Relaxed structures: HfWNi4

Films of HfWNi4 with (100) faces were cut to different thicknesses. Each has the bulk's composition, and bare surfaces. Indices refer to the conventional cell of the ordered crystal (C2/m). On the tetragonal axes of the simpler crystal in which Hf and W aren't told apart, (100) is of the type {001}. The in-plane lattice was held at the bulk's, and all atoms relaxed.

The (100) surface of HfWNi4 (C2/m), 3.9 Å film, relaxed in PBEsol (VASP):
6
Lattice="6.3608 0 0 0 3.1217 0 0 0 15.5997" pbc="T T F"
Ni 0.207 0 6.472
Ni 2.945 0 6.472
W 1.576 1.561 7.8
Hf 4.756 1.561 7.8
Ni 0.207 0 9.128
Ni 2.945 0 9.128

The (100) surface of HfWNi4 (C2/m), 7.8 Å film, relaxed in PBEsol (VASP):
12
Lattice="6.3608 0 0 0 3.1217 0 0 0 19.4966" pbc="T T F"
Ni 0.223 0 6.562
Ni 2.9 0 6.576
Hf 4.747 1.561 7.679
W 1.55 1.561 7.889
Ni 0.006 0 9.147
Ni 3.132 0 9.115
Ni 4.722 1.561 10.349
Ni 1.596 1.561 10.382
W 3.178 0 11.607
Hf 6.341 0 11.817
Ni 1.828 1.561 12.921
Ni 4.505 1.561 12.934

The (100) surface of HfWNi4 (C2/m), 11.7 Å film, relaxed in PBEsol (VASP):
18
Lattice="6.3608 0 0 0 3.1217 0 0 0 23.3935" pbc="T T F"
Ni 0.222 0 6.559
Ni 2.898 0 6.569
Hf 4.739 1.561 7.688
W 1.553 1.561 7.894
Ni 0.007 0 9.113
Ni 3.121 0 9.109
Ni 1.669 1.561 10.392
Ni 4.63 1.561 10.375
W 3.152 0 11.697
Hf 6.332 0 11.697
Ni 1.674 1.561 13.018
Ni 4.635 1.561 13.001
Ni 3.183 0 14.285
Ni 6.297 0 14.28
W 4.751 1.561 15.5
Hf 1.565 1.561 15.706
Ni 3.406 0 16.824
Ni 6.082 0 16.835

The (100) surface of HfWNi4 (C2/m), 15.6 Å film, relaxed in PBEsol (VASP):
24
Lattice="6.3608 0 0 0 3.1217 0 0 0 27.2904" pbc="T T F"
Ni 0.224 0 6.557
Ni 2.898 0 6.566
Hf 4.74 1.561 7.688
W 1.556 1.561 7.892
Ni 0.008 0 9.111
Ni 3.123 0 9.105
Ni 1.669 1.561 10.389
Ni 4.631 1.561 10.373
W 3.16 0 11.7
Hf 6.327 0 11.705
Ni 1.686 1.561 12.985
Ni 4.633 1.561 12.996
Ni 3.247 0 14.294
Ni 6.194 0 14.305
Hf 1.553 1.561 15.585
W 4.72 1.561 15.591
Ni 3.249 0 16.917
Ni 6.211 0 16.901
Ni 1.511 1.561 18.179
Ni 4.757 1.561 18.186
W 6.324 0 19.398
Hf 3.14 0 19.603
Ni 1.295 1.561 20.734
Ni 4.982 1.561 20.725
